Relaxed structures: Pb2TiSnO6

The Ti and Sn atoms of Pb2TiSnO6 were arranged in different patterns on the sites that they share. All patterns used one cell of 20 atoms with 4 of these sites, and the atoms and the lattice relaxed.

Pb2TiSnO6 (I4/mmm), relaxed in PBEsol (GPAW):
{"group": "I4/mmm", "cell": {"a": 5.65, "c": 7.989}, "sites": [["O", "4e", 0, 0, 0.2443], ["O", "8h", 0.2443, 0.2443, 0], ["Pb", "4d", 0, 0.5, 0.25], ["Sn", "2b", 0, 0, 0.5], ["Ti", "2a", 0, 0, 0]]}

Pb2TiSnO6 (P4/mmm), P4/mmm order with 67% unlike pairs, relaxed in PBEsol (GPAW):
{"group": "P4/mmm", "cell": {"a": 5.642, "c": 4.01}, "sites": [["O", "1b", 0, 0, 0.5], ["O", "1d", 0.5, 0.5, 0.5], ["O", "4j", 0.244, 0.244, 0], ["Pb", "2e", 0, 0.5, 0.5], ["Sn", "1c", 0.5, 0.5, 0], ["Ti", "1a", 0, 0, 0]]}

Pb2TiSnO6 (P4/mmm), P4/mmm order with 33% unlike pairs, relaxed in PBEsol (GPAW):
{"group": "P4/mmm", "cell": {"a": 4.006, "c": 7.961}, "sites": [["O", "2e", 0, 0.5, 0.5], ["O", "2f", 0, 0.5, 0], ["O", "2g", 0, 0, 0.2412], ["Pb", "2h", 0.5, 0.5, 0.2403], ["Sn", "1b", 0, 0, 0.5], ["Ti", "1a", 0, 0, 0]]}
